ZnGeCSe (I212121)

The starting structure is that of ZnSnP2 (I-42d), with Sn replaced by Ge and P replaced by equal parts of C and Se in one ordered arrangement.

How was it computed?
Structure relaxed by PBEsol in the program GPAW. Also run on that structure: r2SCAN (GPAW). Relaxed separately: the machine-learned potential SevenNet-l3i5.

Computing times, on virtual CPUs of a shared server
Method | k-points | One run
PBEsol (GPAW) | 6×6×6 | 1.8 min on 2 CPUs
r2SCAN (GPAW) | 6×6×6 | 5.2 min on 2 CPUs
SevenNet-l3i5 | n/a | under 1 s on 1 CPU
One run is the wall time to compute the 8-atom cell from scratch, at fixed geometry with those k-points, plus any analysis of its bands, orbitals and charges, which differs between methods.

The formation energy's elemental references include diamond-cubic C.

What does the calculation predict?
Property | Method and value
Band gap (eV) | PBEsol gives 0.00, r2SCAN gives 0.31
Formation energy (eV/atom) | PBEsol gives 0.217, SevenNet-l3i5 gives 0.204
Volume per atom (Å³) | PBEsol gives 16.63, SevenNet-l3i5 gives 17.60
Bulk modulus (GPa) | SevenNet-l3i5 gives 81
Harmonic-mean electron mass (m_e) | r2SCAN gives 0.334
Harmonic-mean hole mass (m_e) | r2SCAN gives 0.20

It has no band gap in PBEsol.

What is known of its stability?
At 0 K, SevenNet-l3i5 finds no imaginary vibration in a supercell of 64 atoms. In PBEsol it is unstable against its elements.

Where are the atoms?
The crystal is orthorhombic (I212121). Its primitive cell in extended XYZ format, in Å:
8
Lattice="-2.5508 5.3017 2.4593 2.5508 5.3017 -2.4593 -2.5508 -5.3017 -2.4593" pbc="T T T"
C 1.155 2.651 -2.459
C -1.155 2.651 0
Zn -2.551 1.812 -1.23
Zn -2.551 3.49 1.23
Ge 0 1.651 -3.689
Ge 0 3.65 -1.23
Se -3.826 0 -0.039
Se -1.275 0 -2.42

Zn has 2 C at 2.04 and 2 Se at 2.52 Å; Ge has 2 C at 1.96 and 2 Se at 2.44 Å.